Computed properties of ScAs3S6 (R3m)

This crystal was built from ScSb3Se6 (R3m; itself made from BiSb3Te6 by substitution) by replacing Sb by As, then replacing Se by S.

Structure relaxed by r2SCAN+D3(BJ) in our DFT code. Relaxed separately: the hybrid HSE06+D3(BJ) (our DFT code) and rVV10 (our DFT code).

Computing times, on virtual CPUs of a shared AMD EPYC server
Method | k-points | One run
r2SCAN+D3(BJ) (our DFT code) | 7×7×7 | 1.8 min on 1 CPU
rVV10 (our DFT code) | 7×7×7 | 72 s on 1 CPU
SCAN (VASP) | 7×7×7 | not given
TASK (VASP) | 7×7×7 | not given
DD-r2SCANH (VASP) | 4×4×4 | not given
HSE06+D3(BJ) (our DFT code) | 4×4×4 | 75 s on 2 CPUs
One run is the wall time to compute the 10-atom cell from scratch, at fixed geometry with those k-points, plus any analysis of its bands, orbitals and charges, which differs between methods. One run of DD-r2SCANH (VASP) leaves out the run for its permittivity. Semilocal runs correct the energies, forces and stresses of HSE06+D3(BJ) (our DFT code) for a coarse k-mesh, and a single run's time leaves them out.

The formation energy's elemental references include the S8 molecule. HSE06+D3(BJ) (our DFT code): In tests on layered crystals, this functional made a layer's own lattice about 1% too small, and put the layers about 3% too close. The HSE06+D3(BJ) k-mesh is coarse, which can put its gap about 0.05 eV off.

Property | r2SCAN+D3(BJ) | HSE06+D3(BJ) | rVV10
Band gap (eV) | 1.05 | 1.37 | 0.87
Formation energy (eV/atom) | −0.656 | −0.679 | −0.657
Volume per atom (Å³) | 20.38 | 19.39 | 21.28
Harmonic-mean electron mass (m_e) | 0.247 | 0.250 | 0.233
Harmonic-mean hole mass (m_e) | 0.93 | 0.76 | 0.84

In r2SCAN+D3(BJ) the gap is indirect; the valence edge is mainly S p; the conduction edge is mainly As p and S s. TASK in the program VASP disagrees on the harmonic-mean electron mass, giving 0.692 m_e.

At 0 K, r2SCAN+D3(BJ) finds it unstable, with imaginary vibration at the zone centre (down to 41i cm⁻¹).

data_ScAs3S6
_symmetry_space_group_name_H-M 'R3m'
_symmetry_Int_Tables_number 160
_cell_length_a 3.628
_cell_length_b 3.628
_cell_length_c 53.623
_cell_angle_alpha 90
_cell_angle_beta 90
_cell_angle_gamma 120
loop_
_atom_site_label
_atom_site_fract_x
_atom_site_fract_y
_atom_site_fract_z
Sc1 0 0 0.1986
S1 0 0 0.6104
S2 0 0 0.1104
S3 0 0 0.8892
S4 0 0 0.3896
S5 0 0 0.0003
S6 0 0 0.5006
As1 0 0 0.6977
As2 0 0 0.302
As3 0 0 0.8014

Sc has 6 S at 2.45 to 2.69 Å; As has 6 S at 2.47 to 2.73 Å.